Relaxed structures: In2Ga5Sb7

In In2Ga5Sb7, one Sb atom in 21 (site 3 of 7) was replaced by Si or As. All runs used one cell of 42 atoms, in which the atoms and the lattice relaxed.

In2Ga5Sb7 (Cm), relaxed in r2SCAN:
{"group": "Cm", "cell": {"a": 7.665, "b": 4.418, "c": 25.496, "beta": 95.74}, "sites": [["Ga", "2a", 0.0727, 0.5, 0.7187], ["Ga", "2a", 0.2113, 0.5, 0.1341], ["Ga", "2a", 0.2856, 0, 0.8572], ["Ga", "2a", 0.3598, 0.5, 0.5804], ["Ga", "2a", 0.4985, 0.5, 0.9956], ["In", "2a", 0.1442, 0, 0.433], ["In", "2a", 0.4264, 0, 0.2791], ["Sb", "2a", 0.0378, 0.5, 0.6138], ["Sb", "2a", 0.1079, 0, 0.3221], ["Sb", "2a", 0.1765, 0.5, 0.0293], ["Sb", "2a", 0.2507, 0, 0.7524], ["Sb", "2a", 0.3256, 0.5, 0.4758], ["Sb", "2a", 0.3894, 0, 0.1677], ["Sb", "2a", 0.4636, 0.5, 0.8908]]}

In2Ga5Sb7 (Cm), relaxed in PBEsol:
{"group": "Cm", "cell": {"a": 7.633, "b": 4.403, "c": 25.37, "beta": 95.74}, "sites": [["Ga", "2a", 0.073, 0.5, 0.7194], ["Ga", "2a", 0.2112, 0.5, 0.1337], ["Ga", "2a", 0.2857, 0, 0.8575], ["Ga", "2a", 0.3602, 0.5, 0.581], ["Ga", "2a", 0.4985, 0.5, 0.9956], ["In", "2a", 0.1442, 0, 0.4329], ["In", "2a", 0.4261, 0, 0.2785], ["Sb", "2a", 0.0381, 0.5, 0.6142], ["Sb", "2a", 0.1075, 0, 0.322], ["Sb", "2a", 0.1764, 0.5, 0.0289], ["Sb", "2a", 0.2508, 0, 0.7524], ["Sb", "2a", 0.3255, 0.5, 0.476], ["Sb", "2a", 0.3892, 0, 0.1672], ["Sb", "2a", 0.4636, 0.5, 0.8906]]}

In2Ga5Sb7 (Cm), relaxed in HSE06:
{"group": "Cm", "cell": {"a": 7.657, "b": 4.418, "c": 25.455, "beta": 95.76}, "sites": [["Ga", "2a", 0.0014, 0, 0.0041], ["Ga", "2a", 0.1406, 0, 0.4205], ["Ga", "2a", 0.2144, 0.5, 0.1429], ["Ga", "2a", 0.2885, 0, 0.8652], ["Ga", "2a", 0.4273, 0, 0.2818], ["In", "2a", 0.0731, 0.5, 0.7197], ["In", "2a", 0.3554, 0.5, 0.5669], ["Sb", "2a", 0.0364, 0, 0.1092], ["Sb", "2a", 0.1105, 0.5, 0.8314], ["Sb", "2a", 0.1747, 0, 0.5252], ["Sb", "2a", 0.2493, 0.5, 0.248], ["Sb", "2a", 0.3234, 0, 0.9704], ["Sb", "2a", 0.3924, 0.5, 0.6779], ["Sb", "2a", 0.4626, 0, 0.3868]]}

In2Ga5Sb7 (Cm), relaxed in LC-ωPBE+SOC:
{"group": "Cm", "cell": {"a": 7.487, "b": 4.323, "c": 24.928, "beta": 95.75}, "sites": [["Ga", "2a", 0.0014, 0, 0.0042], ["Ga", "2a", 0.14, 0, 0.42], ["Ga", "2a", 0.2143, 0.5, 0.1428], ["Ga", "2a", 0.2885, 0, 0.8655], ["Ga", "2a", 0.4271, 0, 0.2815], ["In", "2a", 0.0734, 0.5, 0.7203], ["In", "2a", 0.3557, 0.5, 0.5669], ["Sb", "2a", 0.0364, 0, 0.1092], ["Sb", "2a", 0.1106, 0.5, 0.8318], ["Sb", "2a", 0.1749, 0, 0.5248], ["Sb", "2a", 0.2492, 0.5, 0.2479], ["Sb", "2a", 0.3235, 0, 0.9706], ["Sb", "2a", 0.3926, 0.5, 0.6779], ["Sb", "2a", 0.4622, 0, 0.3866]]}

Si substituting for Sb (site 3 of 7) in In2Ga5Sb7 (Cm), 1 in 21, relaxed in r2SCAN:
42
Lattice="-0.0018 -7.6169 0.0068 -6.5955 -3.81 -0.0068 2.1588 -1.2464 -25.2127" pbc="T T T"
Ga -2.239 -8.864 -25.139
Ga -4.436 -5.057 -25.14
Ga -0.039 -5.055 -25.133
Sb -2.233 -8.868 -22.474
Sb -4.43 -5.061 -22.477
Sb -0.033 -5.059 -22.47
Ga -4.433 -7.598 -21.617
Ga -0.037 -7.597 -21.616
Ga -2.234 -3.788 -21.623
Sb -4.427 -7.601 -18.956
Sb -0.031 -7.6 -18.957
Sb -2.228 -3.792 -18.964
Ga -4.43 -10.142 -18.099
Ga -2.229 -6.328 -18.099
Ga -0.034 -2.519 -18.1
Sb -4.427 -10.147 -15.443
Sb -2.222 -6.328 -15.443
Sb -0.034 -2.52 -15.443
Ga -2.24 -8.864 -14.578
Ga -4.428 -5.071 -14.584
Ga -0.023 -5.055 -14.577
Sb -2.26 -8.853 -11.939
Sb -4.414 -5.121 -11.945
Sb 0.027 -5.043 -11.938
In -0.024 -7.604 -10.878
In -2.221 -3.797 -10.885
In -4.421 -7.605 -10.666
Si -4.404 -7.614 -8.092
Sb -0.01 -7.613 -8.078
Sb -2.207 -3.804 -8.085
In -4.413 -9.975 -7.141
In -2.365 -6.426 -7.141
In 0.137 -2.618 -7.141
Sb -4.398 -10.159 -4.297
Sb -2.198 -6.347 -4.297
Sb 0 -2.539 -4.295
Ga -2.208 -8.882 -3.438
Ga -4.399 -5.083 -3.443
Ga 0.001 -5.074 -3.436
Sb -2.195 -8.89 -0.77
Sb -4.394 -5.078 -0.776
Sb -0.001 -5.081 -0.77

Si substituting for Sb (site 3 of 7) in In2Ga5Sb7 (Cm), 1 in 21, relaxed in PBEsol:
42
Lattice="0.0025 -7.5867 0.0101 -6.5716 -3.7912 -0.0101 2.1334 -1.2317 -25.1027" pbc="T T T"
Ga -2.248 -8.816 -25.033
Ga -4.44 -5.023 -25.037
Ga -0.057 -5.023 -25.026
Sb -2.238 -8.821 -22.377
Sb -4.43 -5.029 -22.383
Sb -0.047 -5.029 -22.373
Ga -4.43 -7.556 -21.528
Ga -0.05 -7.557 -21.525
Ga -2.241 -3.762 -21.535
Sb -4.421 -7.561 -18.875
Sb -0.04 -7.563 -18.874
Sb -2.232 -3.768 -18.884
Ga -4.423 -10.092 -18.023
Ga -2.23 -6.294 -18.023
Ga -0.046 -2.502 -18.024
Sb -4.418 -10.098 -15.375
Sb -2.222 -6.295 -15.375
Sb -0.044 -2.503 -15.375
Ga -2.237 -8.822 -14.516
Ga -4.421 -5.043 -14.525
Ga -0.031 -5.029 -14.515
Sb -2.26 -8.809 -11.883
Sb -4.407 -5.094 -11.893
Sb 0.021 -5.016 -11.883
In -0.027 -7.569 -10.822
In -2.219 -3.776 -10.833
In -4.409 -7.568 -10.615
Si -4.389 -7.579 -8.051
Sb -0.01 -7.58 -8.032
Sb -2.201 -3.785 -8.042
In -4.396 -9.932 -7.103
In -2.355 -6.398 -7.103
In 0.134 -2.606 -7.104
Sb -4.383 -10.115 -4.278
Sb -2.19 -6.318 -4.278
Sb -0.005 -2.526 -4.277
Ga -2.2 -8.843 -3.425
Ga -4.386 -5.06 -3.433
Ga 0.001 -5.051 -3.423
Sb -2.185 -8.852 -0.767
Sb -4.379 -5.054 -0.776
Sb 0 -5.06 -0.766

Si substituting for Sb (site 3 of 7) in In2Ga5Sb7 (Cm), 1 in 21, relaxed in HSE06:
42
Lattice="0.0013 -7.6146 0.0001 -6.595 -3.8062 -0.0001 2.1982 -1.2692 -25.2814" pbc="T T T"
Ga -2.197 -8.883 -25.205
Ga -4.396 -5.076 -25.199
Ga 0.001 -5.076 -25.199
Sb -2.198 -8.883 -22.537
Sb -4.397 -5.076 -22.534
Sb 0.001 -5.076 -22.533
Ga -4.395 -7.614 -21.672
Ga 0.001 -7.615 -21.677
Ga -2.198 -3.806 -21.677
Sb -4.396 -7.614 -19.006
Sb 0 -7.614 -19.013
Sb -2.198 -3.806 -19.013
Ga -4.396 -10.155 -18.148
Ga -2.195 -6.343 -18.148
Ga -0.002 -2.537 -18.148
Sb -4.397 -10.158 -15.486
Sb -2.193 -6.341 -15.486
Sb -0.006 -2.534 -15.486
Ga -2.206 -8.878 -14.62
Ga -4.397 -5.085 -14.62
Ga 0.009 -5.071 -14.62
Sb -2.24 -8.858 -11.974
Sb -4.397 -5.124 -11.974
Sb 0.043 -5.051 -11.973
In 0.002 -7.615 -10.911
In -2.198 -3.807 -10.911
In -4.395 -7.614 -10.699
Si -4.397 -7.613 -8.126
Sb 0.001 -7.614 -8.114
Sb -2.199 -3.807 -8.114
In -4.395 -9.979 -7.147
In -2.347 -6.432 -7.147
In 0.15 -2.624 -7.148
Sb -4.396 -10.152 -4.311
Sb -2.197 -6.345 -4.311
Sb 0 -2.538 -4.312
Ga -2.202 -8.881 -3.446
Ga -4.396 -5.081 -3.446
Ga 0.006 -5.074 -3.446
Sb -2.195 -8.885 -0.777
Sb -4.396 -5.073 -0.777
Sb -0.001 -5.078 -0.777

As substituting for Sb (site 3 of 7) in In2Ga5Sb7 (Cm), 1 in 21, relaxed in r2SCAN:
42
Lattice="0.0017 -7.6281 0.0002 -6.607 -3.8125 -0.0002 2.2016 -1.2711 -25.2371" pbc="T T T"
Ga -2.202 -8.898 -25.157
Ga -4.405 -5.085 -25.143
Ga 0.001 -5.084 -25.143
Sb -2.203 -8.898 -22.498
Sb -4.405 -5.085 -22.488
Sb 0.001 -5.084 -22.487
Ga -4.403 -7.628 -21.628
Ga 0 -7.629 -21.635
Ga -2.202 -3.812 -21.635
Sb -4.404 -7.627 -18.969
Sb 0 -7.628 -18.979
Sb -2.203 -3.812 -18.98
Ga -4.404 -10.174 -18.117
Ga -2.198 -6.354 -18.117
Ga -0.003 -2.541 -18.117
Sb -4.404 -10.179 -15.46
Sb -2.193 -6.351 -15.46
Sb -0.008 -2.538 -15.46
Ga -2.214 -8.891 -14.604
Ga -4.404 -5.1 -14.603
Ga 0.015 -5.077 -14.603
Sb -2.229 -8.883 -11.956
Sb -4.406 -5.114 -11.956
Sb 0.026 -5.069 -11.955
In 0.001 -7.628 -10.922
In -2.203 -3.813 -10.922
In -4.404 -7.627 -10.772
As -4.405 -7.626 -8.112
Sb 0.001 -7.628 -8.121
Sb -2.203 -3.813 -8.122
In -4.403 -10.055 -7.118
In -2.301 -6.413 -7.118
In 0.099 -2.6 -7.117
Sb -4.404 -10.156 -4.285
Sb -2.213 -6.363 -4.285
Sb 0.012 -2.549 -4.284
Ga -2.197 -8.901 -3.425
Ga -4.404 -5.08 -3.425
Ga -0.003 -5.088 -3.425
Sb -2.196 -8.902 -0.769
Sb -4.404 -5.078 -0.769
Sb -0.004 -5.089 -0.769

As substituting for Sb (site 3 of 7) in In2Ga5Sb7 (Cm), 1 in 21, relaxed in PBEsol:
42
Lattice="0.0039 -7.5973 0.0005 -6.5814 -3.7952 -0.0005 2.1923 -1.2657 -25.1772" pbc="T T T"
Ga -2.193 -8.86 -25.102
Ga -4.389 -5.062 -25.085
Ga 0.001 -5.063 -25.085
Sb -2.194 -8.86 -22.448
Sb -4.389 -5.062 -22.437
Sb 0.001 -5.062 -22.436
Ga -4.385 -7.595 -21.581
Ga 0 -7.597 -21.589
Ga -2.194 -3.794 -21.59
Sb -4.387 -7.594 -18.927
Sb 0.001 -7.596 -18.939
Sb -2.195 -3.795 -18.939
Ga -4.386 -10.131 -18.079
Ga -2.189 -6.326 -18.079
Ga -0.003 -2.53 -18.079
Sb -4.386 -10.137 -15.427
Sb -2.184 -6.323 -15.427
Sb -0.009 -2.526 -15.427
Ga -2.204 -8.854 -14.574
Ga -4.386 -5.079 -14.574
Ga 0.017 -5.057 -14.574
Sb -2.222 -8.844 -11.931
Sb -4.389 -5.095 -11.931
Sb 0.029 -5.046 -11.93
In 0.004 -7.597 -10.884
In -2.193 -3.797 -10.884
In -4.385 -7.595 -10.728
As -4.387 -7.594 -8.085
Sb 0.002 -7.597 -8.097
Sb -2.194 -3.796 -8.098
In -4.384 -10.015 -7.088
In -2.289 -6.386 -7.088
In 0.099 -2.589 -7.087
Sb -4.385 -10.113 -4.272
Sb -2.204 -6.336 -4.272
Sb 0.012 -2.538 -4.271
Ga -2.185 -8.865 -3.417
Ga -4.386 -5.057 -3.417
Ga -0.002 -5.068 -3.417
Sb -2.186 -8.865 -0.769
Sb -4.386 -5.055 -0.769
Sb -0.004 -5.068 -0.769

As substituting for Sb (site 3 of 7) in In2Ga5Sb7 (Cm), 1 in 21, relaxed in HSE06:
42
Lattice="0.0008 -7.6321 -0.0001 -6.61 -3.8153 0.0001 2.2042 -1.2726 -25.2478" pbc="T T T"
Ga -2.202 -8.904 -25.172
Ga -4.406 -5.089 -25.158
Ga 0.002 -5.088 -25.158
Sb -2.203 -8.904 -22.507
Sb -4.406 -5.089 -22.498
Sb 0.002 -5.088 -22.498
Ga -4.404 -7.633 -21.637
Ga 0 -7.633 -21.643
Ga -2.202 -3.815 -21.643
Sb -4.405 -7.632 -18.973
Sb 0.001 -7.633 -18.982
Sb -2.203 -3.815 -18.982
Ga -4.405 -10.18 -18.119
Ga -2.199 -6.358 -18.119
Ga -0.002 -2.543 -18.119
Sb -4.405 -10.186 -15.456
Sb -2.194 -6.355 -15.456
Sb -0.007 -2.54 -15.456
Ga -2.215 -8.897 -14.6
Ga -4.405 -5.104 -14.599
Ga 0.015 -5.081 -14.599
Sb -2.229 -8.889 -11.946
Sb -4.407 -5.117 -11.946
Sb 0.025 -5.073 -11.946
In 0 -7.632 -10.927
In -2.203 -3.816 -10.926
In -4.406 -7.632 -10.779
As -4.406 -7.632 -8.115
Sb 0.001 -7.632 -8.125
Sb -2.203 -3.816 -8.125
In -4.405 -10.064 -7.132
In -2.299 -6.416 -7.132
In 0.098 -2.6 -7.132
Sb -4.406 -10.163 -4.3
Sb -2.214 -6.366 -4.3
Sb 0.011 -2.55 -4.3
Ga -2.199 -8.906 -3.437
Ga -4.406 -5.083 -3.437
Ga -0.003 -5.09 -3.437
Sb -2.198 -8.906 -0.774
Sb -4.406 -5.082 -0.774
Sb -0.004 -5.091 -0.774

As substituting for Sb (site 3 of 7) in In2Ga5Sb7 (Cm), 1 in 21, relaxed in LC-ωPBE+SOC:
42
Lattice="0.0004 -7.4653 -0.0003 -6.4653 -3.7324 0.0003 2.1567 -1.2452 -24.7083" pbc="T T T"
Ga -2.154 -8.71 -24.632
Ga -4.308 -4.978 -24.619
Ga 0.002 -4.978 -24.619
Sb -2.154 -8.71 -22.023
Sb -4.309 -4.978 -22.015
Sb 0.002 -4.977 -22.015
Ga -4.307 -7.467 -21.175
Ga 0.001 -7.467 -21.181
Ga -2.153 -3.732 -21.181
Sb -4.308 -7.466 -18.567
Sb 0.001 -7.466 -18.576
Sb -2.154 -3.732 -18.576
Ga -4.309 -9.958 -17.734
Ga -2.151 -6.22 -17.734
Ga -0.001 -2.488 -17.735
Sb -4.309 -9.964 -15.128
Sb -2.146 -6.216 -15.128
Sb -0.008 -2.484 -15.128
Ga -2.167 -8.702 -14.296
Ga -4.309 -4.993 -14.295
Ga 0.015 -4.97 -14.295
Sb -2.181 -8.694 -11.699
Sb -4.307 -5.004 -11.698
Sb 0.026 -4.965 -11.698
In 0.001 -7.469 -10.694
In -2.151 -3.731 -10.694
In -4.312 -7.464 -10.55
Sb 0.001 -7.466 -7.952
Sb -2.154 -3.732 -7.952
As -4.31 -7.465 -7.943
In -4.309 -9.844 -6.975
In -2.249 -6.276 -6.975
In 0.096 -2.544 -6.973
Sb -4.31 -9.941 -4.204
Sb -2.166 -6.227 -4.204
Sb 0.011 -2.495 -4.202
Ga -2.15 -8.712 -3.36
Ga -4.31 -4.971 -3.36
Ga -0.004 -4.98 -3.36
Sb -2.151 -8.712 -0.753
Sb -4.31 -4.971 -0.753
Sb -0.004 -4.98 -0.753
